Computed properties of Ga4As3 (R-3m)

This crystal was derived from Sn4As3 (R-3m) by replacing Sn by Ga.

VASP relaxed the cell in PBEsol, with PBE PAW potentials (Ga_d, As), a 450 eV cutoff, Gaussian smearing of 0.1 eV. A copy was also relaxed with the machine-learned potential PET-OMat-S.

Computing times, on virtual CPUs of a shared server
Method | k-points | One run
PBEsol (VASP) | 10×10×10 | 3.1 min on 1 CPU
r2SCAN (VASP) | 10×10×10 | 2.3 min on 4 CPUs
PET-OMat-S | n/a | under 1 s on 1 CPU
One run is the wall time to compute the 7-atom cell from scratch, at fixed geometry with those k-points, plus any analysis of its bands, orbitals and charges, which differs between methods.

A machine-learned potential finds that this structure, once disturbed, distorts and gains at least 146 meV per atom. The density of states is a broadened average over interpolated bands, and can be 20% or more from the value at the Fermi level itself.

data_Ga4As3
_symmetry_space_group_name_H-M 'R-3m'
_symmetry_Int_Tables_number 166
_cell_length_a 3.792
_cell_length_b 3.792
_cell_length_c 31.829
_cell_angle_alpha 90
_cell_angle_beta 90
_cell_angle_gamma 120
loop_
_atom_site_label
_atom_site_fract_x
_atom_site_fract_y
_atom_site_fract_z
As1 0 0 0.0704
As2 0 0 0.5
Ga1 0 0 0.361
Ga2 0 0 0.2133

Property | Method and value
Formation energy (eV/atom) | PBEsol gives −0.055, PET-OMat-S gives −0.014
Volume per atom (Å³) | PBEsol gives 18.88, PET-OMat-S gives 19.99
Bulk modulus (GPa) | PET-OMat-S gives 53
Density of states at E_F (states/eV per atom) | PBEsol gives 0.41
Highest phonon at Γ (cm⁻¹) | PET-OMat-S gives 144

It has no band gap in PBEsol, and the states at the Fermi level are mainly As p and Ga p.

At 0 K, local-orbital PBE in the program CP2K finds a vibration that is very soft or unstable.